Crystal record: TiNbAl6 (Cmmm)

This crystal was built from NbAl3 (I4/mmm) by replacing 50% of the Nb by Ti in an ordered pattern.

How was it computed?
The geometry is from PBEsol (VASP, 450 eV cutoff) under symmetry constraints. Values from the machine-learned potential PET-OMAD-S follow a separate relaxation.

Computing times, on virtual CPUs of a shared server
Method | k-points | One run
PBEsol (VASP) | 9×9×7 | 4 min on 1 CPU
r2SCAN (VASP) | 9×9×7 | 5.9 min on 2 CPUs
PET-OMAD-S | n/a | 1.2 s on 1 CPU
One run is the wall time to compute the 8-atom cell from scratch, at fixed geometry with those k-points, plus any analysis of its bands, orbitals and charges, which differs between methods.

The density of states is a broadened average over interpolated bands, and can be 20% or more from the value at the Fermi level itself.

What does the calculation predict?
Formation energy (eV/atom): PBEsol gives −0.419, PET-OMAD-S gives −0.412
Volume per atom (Å³): PBEsol gives 15.63, PET-OMAD-S gives 15.64
Bulk modulus (GPa): PET-OMAD-S gives 108
Density of states within 0.4 eV of E_F (states/eV per atom): PBEsol gives 0.32

It has no band gap in PBEsol, and the states at the Fermi level are mainly Ti d and Nb d.

What is known of its stability?
At 0 K, PET-OMAD-S finds no imaginary vibration in a supercell of 64 atoms.

Where are the atoms?
data_TiNbAl6
_symmetry_space_group_name_H-M 'Cmmm'
_symmetry_Int_Tables_number 65
_cell_length_a 5.401
_cell_length_b 8.574
_cell_length_c 5.399
_cell_angle_alpha 90
_cell_angle_beta 90
_cell_angle_gamma 90
loop_
_atom_site_label
_atom_site_fract_x
_atom_site_fract_y
_atom_site_fract_z
Al1 0 0.5 0
Al2 0 0 0.5
Al3 0.25 0.25 0.2489
Ti1 0 0 0
Nb1 0 0.5 0.5